Crystal record: Cr2CoGaO6 (R3)

The starting structure is a calculated one from the Alexandria database (agm004950494).

Method
We optimised the atoms and lattice with plane-wave PBEsol in our DFT code, keeping the symmetry. For comparison we relaxed it with the machine-learned potential PET-OMat-S+D3(BJ).

Computing times, on virtual CPUs of a shared AMD EPYC server
Method | k-points | One run
PBEsol (our DFT code) | 6×6×6 | 61 s on 1 CPU
r2SCAN (our DFT code) | 6×6×6 | 58 s on 1 CPU
TASK (VASP) | 6×6×6 | not given
HSE06 (VASP) | 3×3×3 | not given
HSE03 (VASP) | 3×3×3 | not given
PET-OMat-S+D3(BJ) | n/a | under 1 s on 1 CPU
One run is the wall time to compute the 10-atom cell from scratch, at fixed geometry with those k-points, plus any analysis of its bands, orbitals and charges, which differs between methods.

PBEsol often misses the gap of magnetic compounds like this one. The spins were started parallel, and another order may lie lower.

Properties
Formation energy (eV/atom): PBEsol gives −1.715
Bulk modulus (GPa): PBEsol gives 240, PET-OMat-S+D3(BJ) gives 207
Shear modulus (GPa): PBEsol gives 107, PET-OMat-S+D3(BJ) gives 108

PBEsol+DMFT in the program w2dynamics has no result, as its moments came out too far above those with which the cell was relaxed.

Stability
At 0 K, PBEsol finds no imaginary vibration at the zone centre.

Structure
The crystal is trigonal (R3). Its primitive cell in JSON:
{"lattice_angstrom": [[2.456, 1.418, 4.4397], [-2.456, 1.418, 4.4397], [0.0, -2.836, 4.4397]], "species": ["O", "O", "O", "O", "O", "O", "Cr", "Cr", "Co", "Ga"], "fractional": [[0.2035, 0.6041, 0.909], [0.6041, 0.909, 0.2035], [0.909, 0.2035, 0.6041], [0.0975, 0.7161, 0.3986], [0.7161, 0.3986, 0.0975], [0.3986, 0.0975, 0.7161], [0.8025, 0.8025, 0.8025], [0.3095, 0.3095, 0.3095], [0.9996, 0.9996, 0.9996], [0.5126, 0.5126, 0.5126]]}